Relaxed structures: Ti5Mo3N4

In Ti5Mo3N4, one Mo atom in 6 (site 1 of 3) was replaced by Nb, W or Bi. All runs used one cell of 24 atoms, in which the atoms and the lattice relaxed.

Ti5Mo3N4 (Pmm2), relaxed in r2SCAN:
{"group": "Pmm2", "cell": {"a": 4.15, "b": 4.272, "c": 8.293}, "sites": [["Mo", "1a", 0, 0, 0.7513], ["Mo", "1b", 0, 0.5, 0.997], ["Mo", "1d", 0.5, 0.5, 0.7548], ["N", "1a", 0, 0, 0.9996], ["N", "1b", 0, 0.5, 0.7501], ["N", "1c", 0.5, 0, 0.2504], ["N", "1d", 0.5, 0.5, 0.4989], ["Ti", "1a", 0, 0, 0.2349], ["Ti", "1b", 0, 0.5, 0.5141], ["Ti", "1c", 0.5, 0, 0.502], ["Ti", "1c", 0.5, 0, 0.9945], ["Ti", "1d", 0.5, 0.5, 0.2523]]}

Ti5Mo3N4 (Pmm2), relaxed in PBEsol:
{"group": "Pmm2", "cell": {"a": 4.12, "b": 4.204, "c": 8.37}, "sites": [["Mo", "1a", 0, 0, 0.7582], ["Mo", "1b", 0, 0.5, 0.9916], ["Mo", "1d", 0.5, 0.5, 0.7462], ["N", "1a", 0, 0, 0.0017], ["N", "1b", 0, 0.5, 0.7488], ["N", "1c", 0.5, 0, 0.2495], ["N", "1d", 0.5, 0.5, 0.4985], ["Ti", "1a", 0, 0, 0.2356], ["Ti", "1b", 0, 0.5, 0.5141], ["Ti", "1c", 0.5, 0, 0.0016], ["Ti", "1c", 0.5, 0, 0.4975], ["Ti", "1d", 0.5, 0.5, 0.2568]]}

Ti5Mo3N4 (Pmm2), relaxed in HSE06:
{"group": "Pmm2", "cell": {"a": 4.124, "b": 4.262, "c": 8.221}, "sites": [["Mo", "1a", 0, 0, 0.7509], ["Mo", "1b", 0, 0.5, 0.9969], ["Mo", "1d", 0.5, 0.5, 0.7574], ["N", "1a", 0, 0, 0.9998], ["N", "1b", 0, 0.5, 0.7499], ["N", "1c", 0.5, 0, 0.2504], ["N", "1d", 0.5, 0.5, 0.4996], ["Ti", "1a", 0, 0, 0.2332], ["Ti", "1b", 0, 0.5, 0.5155], ["Ti", "1c", 0.5, 0, 0.5032], ["Ti", "1c", 0.5, 0, 0.9913], ["Ti", "1d", 0.5, 0.5, 0.2519]]}

Nb substituting for Mo (site 1 of 3) in Ti5Mo3N4 (Pmm2), 1 in 6, relaxed in r2SCAN:
24
Lattice="-4.2676 -4.1377 0 4.2676 -4.1377 0 0 -4.1377 8.4494" pbc="T T T"
Mo -2.139 -4.138 0.049
Mo 2.139 -4.138 0.049
Mo 0 -8.275 2.049
Nb 0 -4.138 2.039
N -2.157 -4.138 2.111
N 2.157 -4.138 2.111
Mo -2.134 -6.207 2.162
Mo 2.134 -6.207 2.162
Ti -2.141 -4.138 4.1
Ti 2.141 -4.138 4.1
Ti 0 -10.311 4.263
N -2.134 -6.207 4.254
Ti 0 -6.24 4.263
N 2.134 -6.207 4.254
N 0 -10.344 6.337
Ti -2.134 -6.207 6.287
N 0 -6.207 6.337
Ti 2.134 -6.207 6.287
Ti 0 -8.275 6.471
Ti 0 -4.138 6.473
Ti 0 -10.352 8.409
N 0 -8.275 8.427
Ti 0 -6.199 8.409
N 0 -4.138 8.441

Nb substituting for Mo (site 1 of 3) in Ti5Mo3N4 (Pmm2), 1 in 6, relaxed in PBEsol:
24
Lattice="-4.2111 -4.1185 0 4.2111 -4.1185 0 0 -4.1185 8.4616" pbc="T T T"
Mo -2.108 -4.118 0.08
Mo 2.108 -4.118 0.08
Mo 0 -8.237 2.012
Nb 0 -4.118 2.029
N -2.133 -4.118 2.12
N 2.133 -4.118 2.12
Mo -2.106 -6.178 2.196
Mo 2.106 -6.178 2.196
Ti -2.128 -4.118 4.109
Ti 2.128 -4.118 4.109
Ti 0 -10.288 4.291
N -2.106 -6.178 4.257
Ti 0 -6.186 4.291
N 2.106 -6.178 4.257
N 0 -10.297 6.348
Ti -2.106 -6.178 6.275
N 0 -6.177 6.348
Ti 2.106 -6.178 6.275
Ti 0 -8.237 6.473
Ti 0 -4.118 6.475
Ti 0 -10.301 8.396
N 0 -8.237 8.433
Ti 0 -6.173 8.396
N 0 -4.118 8.439

Nb substituting for Mo (site 1 of 3) in Ti5Mo3N4 (Pmm2), 1 in 6, relaxed in HSE06:
24
Lattice="-4.2632 -4.1044 0 4.2632 -4.1044 0 0 -4.1044 8.3777" pbc="T T T"
Mo -2.136 -4.104 0.039
Mo 2.136 -4.104 0.039
N 0 0 0.001
Mo 0 -8.209 2.049
Nb 0 -4.104 2.023
Mo -2.132 -6.157 2.138
Mo 2.132 -6.157 2.138
N -2.153 -4.104 2.087
N 2.153 -4.104 2.087
Ti -2.136 -4.104 4.05
Ti 2.136 -4.104 4.05
Ti 0 -10.215 4.219
N -2.132 -6.157 4.217
Ti 0 -6.202 4.219
N 2.132 -6.157 4.217
Ti -2.132 -6.157 6.236
Ti 2.132 -6.157 6.236
N 0 -10.261 6.284
N 0 -6.157 6.284
Ti 0 -8.209 6.429
Ti 0 -4.104 6.434
Ti 0 -10.272 8.347
Ti 0 -6.146 8.347
N 0 -8.209 8.357

W substituting for Mo (site 1 of 3) in Ti5Mo3N4 (Pmm2), 1 in 6, relaxed in r2SCAN:
24
Lattice="-4.2685 -4.1569 0 4.2685 -4.1569 0 0 -4.1569 8.2551" pbc="T T T"
Ti 0 -6.255 0.046
Ti 0 -2.059 0.046
N 0 -8.314 0.096
Mo -2.134 -6.235 2.02
Mo 2.134 -6.235 2.02
N -2.125 -4.157 2.026
W 0 -4.157 2.006
N 2.125 -4.157 2.026
Mo 0 -8.314 2.221
Ti -2.167 -4.157 4.012
Ti 2.167 -4.157 4.012
N -2.134 -6.235 4.147
Ti 0 -6.21 4.097
N 2.134 -6.235 4.147
Ti 0 -2.104 4.097
N 0 -10.394 6.178
Ti -2.134 -6.235 6.187
N 0 -6.233 6.178
Ti 2.134 -6.235 6.187
Ti 0 -8.314 6.312
Ti 0 -4.157 6.326
Mo -2.16 -8.314 8.213
N 0 -8.314 8.248
Mo 2.16 -8.314 8.213

W substituting for Mo (site 1 of 3) in Ti5Mo3N4 (Pmm2), 1 in 6, relaxed in PBEsol:
24
Lattice="-4.2062 -4.1215 0 4.2062 -4.1215 0 0 -4.1215 8.3595" pbc="T T T"
Mo -2.11 -4.121 0.057
Mo 2.11 -4.121 0.057
Mo 0 -8.243 2.032
W 0 -4.121 2.026
Mo -2.103 -6.182 2.122
Mo 2.103 -6.182 2.122
N -2.102 -4.121 2.094
N 2.102 -4.121 2.094
Ti -2.107 -4.121 4.064
Ti 2.107 -4.121 4.064
Ti 0 -10.309 4.195
N -2.103 -6.182 4.195
Ti 0 -6.177 4.195
N 2.103 -6.182 4.195
Ti -2.103 -6.182 6.217
Ti 2.103 -6.182 6.217
N 0 -10.303 6.271
N 0 -6.182 6.271
Ti 0 -8.243 6.396
Ti 0 -4.121 6.39
Ti 0 -10.308 8.346
Ti 0 -6.178 8.346
N 0 -8.243 8.355
N 0 -4.121 8.351

W substituting for Mo (site 1 of 3) in Ti5Mo3N4 (Pmm2), 1 in 6, relaxed in HSE06:
24
Lattice="-4.2486 -4.1308 0 4.2486 -4.1308 0 0 -4.1308 8.2129" pbc="T T T"
N 0 -8.262 0.108
Ti 0 -6.219 0.054
Ti 0 -2.043 0.054
Mo -2.124 -6.196 2.001
Mo 2.124 -6.196 2.001
N -2.115 -4.131 2.02
W 0 -4.131 1.969
N 2.115 -4.131 2.02
Mo 0 -8.262 2.232
Ti -2.168 -4.131 3.98
Ti 2.168 -4.131 3.98
N -2.124 -6.196 4.121
Ti 0 -6.165 4.075
N 2.124 -6.196 4.121
Ti 0 -2.097 4.075
N 0 -10.331 6.147
N 0 -6.192 6.147
Ti -2.124 -6.196 6.154
Ti 2.124 -6.196 6.154
Ti 0 -8.262 6.289
Ti 0 -4.131 6.313
Mo -2.152 -8.262 8.176
N 0 -8.262 8.19
Mo 2.152 -8.262 8.176

Bi substituting for Mo (site 1 of 3) in Ti5Mo3N4 (Pmm2), 1 in 6, relaxed in r2SCAN:
24
Lattice="-4.3968 -4.0965 0 4.3968 -4.0965 0 0 -4.0965 8.587" pbc="T T T"
Mo -2.169 -4.097 0.028
Mo 2.169 -4.097 0.028
Mo 0 -8.193 1.896
Mo -2.198 -6.145 2.231
Mo 2.198 -6.145 2.231
N -2.436 -4.097 2.158
N 2.436 -4.097 2.158
Bi 0 -4.097 2.431
Ti -2.046 -8.193 4.172
Ti 2.046 -8.193 4.172
N -2.198 -6.145 4.34
N 2.198 -6.145 4.34
Ti 0 -6.065 4.405
Ti 0 -2.128 4.405
N 0 -10.254 6.434
Ti -2.198 -6.145 6.383
N 0 -6.132 6.434
Ti 2.198 -6.145 6.383
Ti 0 -8.193 6.491
Ti 0 -4.097 6.605
N 0 -8.193 8.423
Ti 0 -10.179 8.486
Ti 0 -6.207 8.486
N 0 -4.097 8.514

Bi substituting for Mo (site 1 of 3) in Ti5Mo3N4 (Pmm2), 1 in 6, relaxed in PBEsol:
24
Lattice="-4.3416 -4.0837 0 4.3416 -4.0837 0 0 -4.0837 8.5439" pbc="T T T"
Mo -2.154 -4.084 0.045
Mo 2.154 -4.084 0.045
Mo 0 -8.167 1.889
N -2.386 -4.084 2.133
N 2.386 -4.084 2.133
Mo -2.171 -6.126 2.23
Mo 2.171 -6.126 2.23
Bi 0 -4.084 2.434
Ti -1.993 -8.167 4.151
Ti 1.993 -8.167 4.151
N -2.171 -6.126 4.311
N 2.171 -6.126 4.311
Ti 0 -6.049 4.387
Ti 0 -2.118 4.387
Ti -2.171 -6.126 6.336
Ti 2.171 -6.126 6.336
N 0 -10.22 6.402
N 0 -6.115 6.402
Ti 0 -8.167 6.466
Ti 0 -4.084 6.556
Ti 0 -10.155 8.43
N 0 -8.167 8.415
Ti 0 -6.18 8.43
N 0 -4.084 8.463

Bi substituting for Mo (site 1 of 3) in Ti5Mo3N4 (Pmm2), 1 in 6, relaxed in HSE06:
24
Lattice="-4.3842 -4.061 0 4.3842 -4.061 0 0 -4.061 8.5563" pbc="T T T"
Mo -2.157 -4.061 0.025
Mo 2.157 -4.061 0.025
Mo 0 -8.122 1.875
N -2.433 -4.061 2.148
N 2.433 -4.061 2.148
Mo -2.192 -6.092 2.259
Mo 2.192 -6.092 2.259
Bi 0 -4.061 2.388
Ti -2.066 -8.122 4.145
Ti 2.066 -8.122 4.145
N -2.192 -6.092 4.34
N 2.192 -6.092 4.34
Ti 0 -6.013 4.386
Ti 0 -2.109 4.386
N 0 -10.162 6.407
Ti -2.192 -6.092 6.358
N 0 -6.082 6.407
Ti 2.192 -6.092 6.358
Ti 0 -8.122 6.475
Ti 0 -4.061 6.594
N 0 -8.122 8.368
Ti 0 -10.089 8.455
Ti 0 -6.155 8.455
N 0 -4.061 8.484
